Crystal record: ZrPd2Ga (P63/mmc)

ZrPd2Ga was derived from ZrCu2Ga (P63/mmc) by replacing Cu by Pd.

How was it computed?
Structure relaxed by r2SCAN in the program VASP. Also run on that structure: the hybrid HSE06 (VASP). Relaxed separately: PBEsol (VASP) and the machine-learned potential PET-MAD-S 1.6.

Computing times, on virtual CPUs of a shared Intel Xeon server
Method | k-points | One run
r2SCAN (VASP) | 11×11×5 | not given
r2SCAN (GPAW) | 11×11×5 | 2.7 min on 8 CPUs
PBEsol (VASP) | 11×11×5 | not given
r2SCAN-L (VASP) | 11×11×5 | not given
TPSS (VASP) | 11×11×5 | not given
HSE06 (VASP) | 10×10×4 | not given
PET-MAD-S 1.6 | n/a | under 1 s on 1 CPU
One run is the wall time to compute the 8-atom cell from scratch, at fixed geometry with those k-points, plus any analysis of its bands, orbitals and charges, which differs between methods. HSE06 (VASP) takes its exact exchange from every second k-point along each axis.

HSE06 tends to make a metal's bands too wide and its moments too large, so a GGA is often nearer to measurement. The density of states is a broadened average over interpolated bands, and can be 20% or more from the value at the Fermi level itself.

Where are the atoms?
The crystal is hexagonal, P63/mmc (No. 194), with a = 4.294 Å, c = 8.559 Å. Its sites are Pd 4f (2/3, 1/3, 0.086); Ga 2a (0, 0, 0); Zr 2c (1/3, 2/3, 1/4).

What does the calculation predict?
Property | r2SCAN | HSE06 | PBEsol | PET-MAD-S 1.6
Formation energy (eV/atom) | −0.797 | n/a | −0.782 | −0.808
Volume per atom (Å³) | 17.08 | n/a | 16.72 | 16.99
Bulk modulus (GPa) | n/a | n/a | n/a | 150
Density of states at E_F (states/eV per atom) | 0.57 | 0.48 | 0.60 | n/a

It has no band gap in r2SCAN, and the states at the Fermi level are mainly Zr d, Pd p and Pd d. It has none in HSE06 either.

What is known of its stability?
At 0 K, PET-MAD-S 1.6 finds no imaginary vibration in a supercell of 32 atoms.